Computed properties of Cu7In6 (R-3m)

The starting structure is a calculated one from the Alexandria database (agm003213024).

Method
r2SCAN: meta-GGA DFT (our DFT code), gave the structure
PBEsol: plane-wave DFT (our DFT code), relaxed for itself
PET-MAD-S 1.6: machine-learned potential, relaxed for itself

Computing times, on virtual CPUs of a shared AMD EPYC server
Method | k-points | One run
r2SCAN (our DFT code) | 7×7×7 | 1.7 min on 1 CPU
r2SCAN (VASP) | 7×7×7 | not given
PBEsol (our DFT code) | 7×7×7 | 72 s on 1 CPU
r2SCAN+D3(BJ)-ATM (our DFT code) | 7×7×7 | 63 s on 1 CPU
HSE06 (our DFT code) | 7×7×7 | 67 s on 16 CPUs
HSEsol (our DFT code) | 7×7×7 | 78 s on 16 CPUs
PET-MAD-S 1.6 | n/a | under 1 s on 1 CPU
One run is the wall time to compute the 13-atom cell from scratch, at fixed geometry with those k-points, plus any analysis of its bands, orbitals and charges, which differs between methods.

The density of states is a broadened average over interpolated bands, and can be 20% or more from the value at the Fermi level itself.

Structure
The crystal is trigonal, R-3m (No. 166, hexagonal axes), with a = 5.230 Å, c = 27.166 Å. Its sites are Cu 3a (0, 0, 0), 18h (0.3280, 0.1640, 0.0764); In 6c (0, 0, 0.1693), 6c (0, 0, 0.3420), 6c (0, 0, 0.4472).

Properties
Formation energy (eV/atom): r2SCAN gives 0.040, PBEsol gives 0.040, PET-MAD-S 1.6 gives 0.042
Volume per atom (Å³): r2SCAN gives 16.50, PBEsol gives 16.24, PET-MAD-S 1.6 gives 16.45
Bulk modulus (GPa): PBEsol gives 95
Density of states within 0.4 eV of E_F (states/eV per atom): r2SCAN gives 0.29, PBEsol gives 0.30
Highest phonon at Γ (cm⁻¹): PBEsol gives 223, PET-MAD-S 1.6 gives 203

It has no band gap in r2SCAN. It has none in HSE06 or HSEsol either.

Stability
At 0 K, PBEsol finds no imaginary vibration at the zone centre, though PET-MAD-S 1.6 finds almost no stiffness against one strain. In r2SCAN it is unstable against its elements.